Trigonal Ti5SSe8Te from first principles

This crystal was modelled from Pt5SSe8Te (P3m1; itself made from PtSe2 by substitution) by replacing Pt by Ti.

We optimised the atoms and lattice with plane-wave r2SCAN+D3(BJ) in VASP, keeping the symmetry. For comparison we relaxed it with rev-vdW-DF2 (VASP).

Computing times, on virtual CPUs of a shared Intel Xeon server
Method | k-points | One run
r2SCAN+D3(BJ) (VASP) | 10×10×1 | not given
r2SCAN+D3(BJ) (GPAW) | 10×10×1 | 3.8 min on 8 CPUs
rev-vdW-DF2 (VASP) | 10×10×1 | not given
One run is the wall time to compute the 15-atom cell from scratch, at fixed geometry with those k-points, plus any analysis of its bands, orbitals and charges, which differs between methods.

The cell's proportions changed by 31% as it relaxed. The formation energy's elemental references include the S8 molecule. The density of states is a broadened average over interpolated bands, and can be 20% or more from the value at the Fermi level itself.

data_Ti5SSe8Te
_symmetry_space_group_name_H-M 'P3m1'
_symmetry_Int_Tables_number 156
_cell_length_a 3.539
_cell_length_b 3.539
_cell_length_c 30.47
_cell_angle_alpha 90
_cell_angle_beta 90
_cell_angle_gamma 120
loop_
_atom_site_label
_atom_site_fract_x
_atom_site_fract_y
_atom_site_fract_z
S1 0.6667 0.3333 0.4449
Se1 0.3333 0.6667 0.1522
Se2 0.6667 0.3333 0.0536
Se3 0.3333 0.6667 0.3508
Se4 0.6667 0.3333 0.2521
Se5 0.3333 0.6667 0.5413
Se6 0.6667 0.3333 0.6412
Se7 0.3333 0.6667 0.9537
Se8 0.6667 0.3333 0.8559
Te1 0.3333 0.6667 0.7469
Ti1 0 0 0.0038
Ti2 0 0 0.2022
Ti3 0 0 0.402
Ti4 0 0 0.5911
Ti5 0 0 0.8082

Property | r2SCAN+D3(BJ) | rev-vdW-DF2
Formation energy (eV/atom) | −1.285 | −1.141
Volume per atom (Å³) | 22.04 | 21.67
Density of states within 0.4 eV of E_F (states/eV per atom) | 0.33 | 0.42

It has no band gap in r2SCAN+D3(BJ), and the states at the Fermi level are mainly Ti d.